Relaxed structures: Ta4CrC5

Biaxial strain was applied to Ta4CrC5 in the (10-10) plane. Positive strain is tensile. Indices refer to the conventional cell of the ordered crystal (R-3m). On the cubic axes of the simpler crystal in which Cr and Ta aren't told apart, (10-10) is of the type {211}. The atoms and the rest of the lattice relaxed, so that the only stress is the imposed one.

Ta4CrC5 (R-3m), -0.5% biaxial strain in the (10-10) plane, spin-polarized, relaxed in PBEsol (VASP):
{"group": "C2/m", "cell": {"a": 5.43, "b": 3.109, "c": 12.474, "beta": 98.24}, "sites": [["C", "2a", 0, 0, 0], ["C", "4i", 0.0972, 0.5, 0.7918], ["C", "4i", 0.1955, 0, 0.5869], ["Cr", "2d", 0, 0.5, 0.5], ["Ta", "4i", 0.1047, 0, 0.3142], ["Ta", "4i", 0.2007, 0.5, 0.102]]}

Ta4CrC5 (R-3m), -1% biaxial strain in the (10-10) plane, spin-polarized, relaxed in PBEsol (VASP):
{"group": "C2/m", "cell": {"a": 5.448, "b": 3.094, "c": 12.41, "beta": 98.2}, "sites": [["C", "2a", 0, 0, 0], ["C", "4i", 0.097, 0.5, 0.7917], ["C", "4i", 0.1953, 0, 0.5866], ["Cr", "2d", 0, 0.5, 0.5], ["Ta", "4i", 0.1047, 0, 0.3144], ["Ta", "4i", 0.2008, 0.5, 0.102]]}

Ta4CrC5 (R-3m), -1.5% biaxial strain in the (10-10) plane, spin-polarized, relaxed in PBEsol (VASP):
{"group": "C2/m", "cell": {"a": 5.467, "b": 3.078, "c": 12.346, "beta": 98.16}, "sites": [["C", "2a", 0, 0, 0], ["C", "4i", 0.0969, 0.5, 0.7915], ["C", "4i", 0.1951, 0, 0.5863], ["Cr", "2d", 0, 0.5, 0.5], ["Ta", "4i", 0.1047, 0, 0.3146], ["Ta", "4i", 0.2009, 0.5, 0.1021]]}

Ta4CrC5 (R-3m), -1.5% biaxial strain in the (10-10) plane, other dimensions held, spin-polarized, relaxed in PBEsol (VASP):
{"group": "C2/m", "cell": {"a": 5.412, "b": 3.078, "c": 12.354, "beta": 98.4}, "sites": [["C", "2a", 0, 0, 0], ["C", "4i", 0.0969, 0.5, 0.7915], ["C", "4i", 0.1949, 0, 0.586], ["Cr", "2d", 0, 0.5, 0.5], ["Ta", "4i", 0.1049, 0, 0.3145], ["Ta", "4i", 0.201, 0.5, 0.1022]]}
